Relaxed structures: Mg2CdZn2Te5

In Mg2CdZn2Te5, one Zn atom in 6 (site 1 of 2) was replaced by In or Hg. All runs used one cell of 30 atoms, in which the atoms and the lattice relaxed.

Mg2CdZn2Te5 (P1), relaxed in PBEsol (VASP):
30
Lattice="6.6621 3.846 -0.0005 0 7.692 -0.0009 -0.0001 -2.5662 18.3143" pbc="T T T"
Te 0 2.565 0.886
Te 4.441 2.565 0.886
Te 2.221 6.411 0.886
Mg 0 2.562 3.664
Mg 4.442 2.562 3.664
Mg 2.221 6.408 3.664
Te 2.221 1.281 4.68
Te 0 5.127 4.68
Te 4.442 5.127 4.68
Mg 2.22 1.282 7.461
Mg 0 5.128 7.46
Mg 4.441 5.128 7.46
Te 0 0 8.467
Te 2.221 3.846 8.467
Te 4.441 7.692 8.466
Zn 0 -0.002 11.101
Zn 2.221 3.844 11.1
Zn 4.441 7.69 11.1
Te 0 2.562 11.9
Te 4.441 2.562 11.9
Te 2.221 6.408 11.899
Zn 0 2.562 14.533
Zn 4.441 2.562 14.533
Zn 2.221 6.408 14.532
Te 2.221 1.28 15.328
Te 0 5.126 15.328
Te 4.441 5.126 15.328
Cd 2.22 1.281 18.126
Cd 0 5.127 18.126
Cd 4.441 5.127 18.125

In substituting for Zn (site 1 of 2) in Mg2CdZn2Te5 (P1), 1 in 6, spin-polarized, relaxed in PBEsol (VASP):
30
Lattice="6.7539 3.9005 -0.0003 0.0001 7.8008 -0.0008 0.0004 -2.6024 18.2716" pbc="T T T"
Te 0.027 2.583 0.9
Te 4.47 2.583 0.9
Te 2.249 6.537 0.897
Mg 0.007 2.594 3.691
Mg 4.492 2.594 3.69
Mg 2.25 6.509 3.686
Te 0 5.2 4.639
Te 4.501 5.199 4.639
Te 2.25 1.297 4.671
Mg 0.005 5.204 7.431
Mg 4.5 5.204 7.432
Mg 2.252 1.297 7.458
Te 2.252 3.901 8.4
Te 6.746 3.902 8.401
Te 4.513 7.802 8.399
Zn 2.255 3.88 11.049
Zn 6.741 3.903 11.049
Zn 4.527 7.805 11.048
Te 2.256 6.498 11.737
Te 0.005 2.595 11.815
Te 4.505 2.596 11.814
Zn 4.501 2.598 14.433
Zn 6.753 6.502 14.435
In 2.251 6.501 14.629
Te 4.712 5.077 15.347
Te 6.544 8.979 15.348
Te 2.25 1.543 15.35
Cd 2.249 1.338 18.159
Cd 4.536 5.179 18.156
Cd 6.717 9.08 18.157

In substituting for Zn (site 1 of 2) in Mg2CdZn2Te5 (P1), 1 in 6, spin-polarized, relaxed in r2SCAN (VASP):
30
Lattice="6.8004 3.9281 -0.0011 0.0001 7.856 -0.0019 -0.0006 -2.6233 18.3658" pbc="T T T"
Te 0.03 2.601 0.931
Te 4.504 2.6 0.93
Te 2.267 6.579 0.928
Mg 0.007 2.608 3.727
Mg 4.526 2.609 3.727
Mg 2.267 6.548 3.723
Te 2.266 1.301 4.689
Te 0 5.231 4.663
Te 4.532 5.231 4.664
Mg 2.266 1.301 7.485
Mg 0.002 5.234 7.466
Mg 4.528 5.234 7.467
Te 2.265 3.921 8.415
Te 6.792 3.924 8.414
Te 4.54 7.852 8.414
Zn 2.261 3.904 11.085
Zn 6.781 3.931 11.084
Zn 4.554 7.861 11.084
Te 2.266 6.543 11.79
Te -0.001 2.613 11.871
Te 4.531 2.615 11.869
Zn 0.002 2.629 14.511
Zn 4.536 2.629 14.509
In 2.268 6.553 14.697
Te 2.269 1.561 15.427
Te 4.747 5.121 15.428
Te 6.589 9.049 15.427
Cd 2.267 1.344 18.262
Cd 4.569 5.211 18.263
Cd 6.765 9.14 18.263

Hg substituting for Zn (site 1 of 2) in Mg2CdZn2Te5 (P1), 1 in 6, relaxed in PBEsol (VASP):
30
Lattice="6.6981 3.8667 -0.0002 0.0002 7.7331 -0.0013 0.001 -2.5808 18.3667" pbc="T T T"
Te 0.018 2.567 0.914
Te 4.444 2.567 0.914
Te 2.231 6.469 0.906
Mg 0.005 2.573 3.695
Mg 4.459 2.573 3.695
Mg 2.232 6.449 3.684
Te 2.232 1.284 4.7
Te 0.002 5.156 4.68
Te 4.462 5.156 4.681
Mg 2.233 1.277 7.48
Mg 0.01 5.16 7.464
Mg 4.457 5.16 7.464
Te 2.234 3.855 8.457
Te 6.684 3.871 8.458
Te 4.481 7.738 8.457
Zn 2.238 3.845 11.094
Zn 6.686 3.87 11.096
Zn 4.488 7.738 11.094
Te 2.237 6.441 11.789
Te 0.005 2.573 11.921
Te 4.468 2.573 11.922
Zn 4.463 2.576 14.563
Hg 2.233 6.443 14.596
Zn 6.698 6.445 14.561
Te 2.231 1.422 15.431
Te 4.582 5.087 15.429
Te 6.581 8.955 15.429
Cd 2.232 1.311 18.227
Cd 4.49 5.14 18.225
Cd 6.672 9.007 18.225

Hg substituting for Zn (site 1 of 2) in Mg2CdZn2Te5 (P1), 1 in 6, relaxed in r2SCAN (VASP):
30
Lattice="6.7428 3.8938 -0.001 0 7.7876 -0.002 -0.0001 -2.6006 18.4626" pbc="T T T"
Te 0.021 2.583 0.946
Te 4.475 2.583 0.946
Te 2.247 6.51 0.94
Mg 0.005 2.587 3.733
Mg 4.491 2.587 3.733
Mg 2.248 6.488 3.726
Te 2.248 1.289 4.723
Te 0.002 5.186 4.707
Te 4.494 5.186 4.707
Mg 2.248 1.282 7.512
Mg 0.008 5.188 7.501
Mg 4.488 5.188 7.501
Te 2.248 3.877 8.476
Te 6.731 3.891 8.475
Te 4.507 7.785 8.474
Zn 2.247 3.879 11.135
Zn 6.732 3.891 11.133
Zn 4.505 7.785 11.133
Te 2.247 6.485 11.85
Te 0 2.59 11.966
Te 4.494 2.59 11.966
Zn 4.497 2.613 14.62
Zn 6.742 6.504 14.619
Hg 2.247 6.5 14.685
Te 2.248 1.452 15.509
Te 4.621 5.131 15.512
Te 6.617 9.023 15.51
Cd 2.248 1.317 18.332
Cd 4.52 5.172 18.336
Cd 6.718 9.066 18.334
